Relaxed structures: Ta2WMoN4

One point defect at a time was put into Ta2WMoN4: Mo vacancy; W vacancy; Ta-on-W antisite. The perfect cell has 32 atoms. Its lattice was held, and the atoms relaxed.

Ta2WMoN4 (P-6m2), relaxed in PBE (VASP):
{"group": "P-6m2", "cell": {"a": 2.886, "c": 11.701}, "sites": [["Mo", "1b", 0, 0, 0.5], ["N", "2h", "1/3", "2/3", 0.1174], ["N", "2i", "2/3", "1/3", 0.3811], ["Ta", "2g", 0, 0, 0.2517], ["W", "1a", 0, 0, 0]]}

A neutral Mo vacancy in Ta2WMoN4 (P-6m2), 32-atom cell, relaxed in PBE (VASP):
{"group": "P-6m2", "cell": {"a": 5.771, "c": 11.701}, "sites": [["Mo", "3k", 0.5019, 0.0039, 0.5], ["N", "2h", "1/3", "2/3", 0.385], ["N", "2i", "2/3", "1/3", 0.1175], ["N", "6n", 0.1662, 0.3324, 0.1169], ["N", "6n", 0.3397, 0.1698, 0.3782], ["Ta", "2g", 0, 0, 0.2705], ["Ta", "6n", 0.5004, 0.0007, 0.2523], ["W", "1a", 0, 0, 0], ["W", "3j", 0.004, 0.502, 0]]}

A neutral W vacancy in Ta2WMoN4 (P-6m2), 32-atom cell, relaxed in PBE (VASP):
{"group": "P-6m2", "cell": {"a": 5.771, "c": 11.701}, "sites": [["Mo", "1b", 0, 0, 0.5], ["Mo", "3k", 0.5021, 0.0043, 0.5], ["N", "2h", "1/3", "2/3", 0.3804], ["N", "2i", "2/3", "1/3", 0.1144], ["N", "6n", 0.1703, 0.3406, 0.1216], ["N", "6n", 0.3319, 0.1659, 0.3808], ["Ta", "2g", 0, 0, 0.235], ["Ta", "6n", 0.001, 0.5005, 0.2498], ["W", "3j", 0.0051, 0.5026, 0]]}

A neutral Ta-on-W antisite in Ta2WMoN4 (P-6m2), 32-atom cell, relaxed in PBE (VASP):
{"group": "P-6m2", "cell": {"a": 5.771, "c": 11.701}, "sites": [["Mo", "1b", 0, 0, 0.5], ["Mo", "3k", 0.0008, 0.5004, 0.5], ["N", "2h", "1/3", "2/3", 0.381], ["N", "2i", "2/3", "1/3", 0.1175], ["N", "6n", 0.1675, 0.3349, 0.1185], ["N", "6n", 0.3336, 0.1668, 0.3811], ["Ta", "1a", 0, 0, 0], ["Ta", "2g", 0, 0, 0.252], ["Ta", "6n", 0.0004, 0.5002, 0.2515], ["W", "3j", 0.5001, 0.0002, 0]]}
